Computed properties of TaPtGe (P4/nmm)

This crystal was built from VPdGe (P4/nmm; itself made from PdNiGe by substitution) by replacing V by Ta, then replacing Pd by Pt.

How was it computed?
The geometry is from PBE (VASP, 500 eV cutoff) under symmetry constraints. Values from the machine-learned potential MACE-MPA-0, r2SCAN+rVV10 (VASP) and PBEsol (Quantum ESPRESSO) follow a separate relaxation.

Computing times, on virtual CPUs of a shared server
Method | k-points | One run
PBE (VASP) | 10×10×6 | not given
PBEsol (Quantum ESPRESSO) | 10×10×6 | 87 s on 4 CPUs
r2SCAN+rVV10 (VASP) | 10×10×6 | not given
MACE-MPA-0 | n/a | under 1 s on 1 CPU
One run is the wall time to compute the 6-atom cell from scratch, at fixed geometry with those k-points, plus any analysis of its bands, orbitals and charges, which differs between methods.

A machine-learned potential finds that this structure, once disturbed, distorts and gains at least 61 meV per atom. The density of states is a broadened average over interpolated bands, and can be 20% or more from the value at the Fermi level itself.

Where are the atoms?
The crystal is tetragonal (P4/nmm). Its primitive cell in JSON:
{"lattice_angstrom": [[3.9557, 0.0, 0.0], [0.0, 3.9557, 0.0], [0.0, 0.0, 6.6749]], "species": ["Ta", "Ta", "Ge", "Ge", "Pt", "Pt"], "fractional": [[0.5, 0.5, 0.0], [0.0, 0.0, 0.0], [0.5, 0.0, 0.319], [0.0, 0.5, 0.681], [0.5, 0.0, 0.7024], [0.0, 0.5, 0.2976]]}

What is known of its stability?
At 0 K, MACE-MPA-0 finds it unstable against strain.

What does the calculation predict?
Property | Method and value
Formation energy (eV/atom) | PBE gives −0.307, MACE-MPA-0 gives −0.345, PBEsol gives −0.336
Volume per atom (Å³) | PBE gives 17.41, MACE-MPA-0 gives 17.15, r2SCAN+rVV10 gives 16.87, PBEsol gives 16.68
Density of states at E_F (states/eV per atom) | PBE gives 0.67, r2SCAN+rVV10 gives 0.64, PBEsol gives 0.66

It has no band gap in PBE, and the states at the Fermi level are mainly Ta d and Pt d.